Magnetic moments of Pr9V4B (P63/mmc)

The starting structure is that of Zr9Re4B (P63/mmc), with Zr replaced by Pr, and Re replaced by V.

Method
VASP relaxed the atoms and the lattice in PBE, with PBE PAW potentials (B, V_pv, Pr_3), a 520 eV cutoff, Gaussian smearing of 0.1 eV and 3×3×3 k-points along the computed cell's own vectors. The spins are collinear and spin–orbit coupling is left out, so no moment has an orbital part. An atom's moment is the part within a sphere round it, so the atoms' moments needn't add up to the cell's. In a test, such moments on V to Ni lay typically 0.2 to 0.4 μB from measured ordered moments. In a test, a search of spin orders like the one below ended with antiparallel spins for three in four known antiferromagnets, and with parallel ones for seven in eight ferromagnets.

Computing times, on virtual CPUs of a shared server
Method | k-points | Work | Runs | Total CPU time
PBE (VASP) | 3×3×3 | 1 cell of 28 atoms, relaxed | 9 | 12 h
A total includes any relaxation, mostly from another method's geometry, and further runs for band edges, spin states, other properties or references, whose cells and meshes can differ.

The 4f electrons of Pr are frozen in the core, as in Pr³⁺, so no computed moment includes theirs. By Hund's rules the free ion has 3.2 μB, from spin and orbit together, and a crystal's field can lower that. The PBE formation energy is against the pure elements, each relaxed by the same method, and has no fitted corrections. In a test on known compounds, such values lay typically 0.05 eV per atom from measured enthalpies, and over 0.18 in one case of ten.

Structure
The crystal is hexagonal, P63/mmc (No. 194), with a = 9.238 Å, c = 10.233 Å. These and the sites are of the conventional cell, and the computed one has 28 atoms.

Element | Site | Position | Spin moment in PBE, without the 4f electrons of Pr (μB)
B | 2c | 1/3, 2/3, 1/4 | 0.03
V | 6h | 0.1663, 0.0832, 1/4 | −0.06
V | 2a | 0, 0, 0 | 2.10
Pr | 12k | 0.2025, 0.4050, 0.0641 | 0.06
Pr | 6h | 0.5398, 0.0797, 1/4 | 0.08

Results
Net spin moment of the 28-atom cell, without the 4f electrons of Pr: PBE gives 7.39 μB
Formation energy: PBE gives 0.289 eV/atom
Volume: PBE gives 27.01 Å³ per atom

In PBE the state given has parallel spins, and no gap or one of under 0.1 eV. Its spins started with sizes of 2.5 μB on V. The crystal was first relaxed from a start with parallel spins, and one other pattern of signs was then tried at that geometry. The first state is the one given. The other had antiparallel spins that cancel, and lay 32 meV per atom of V above it. An order that wasn't tried may lie lower. The relaxation kept the symmetry of the atoms and their starting spins. Any distortions of under 0.02 Å were then averaged out.

As the formation energy is positive, the crystal is unstable against its elements in this method.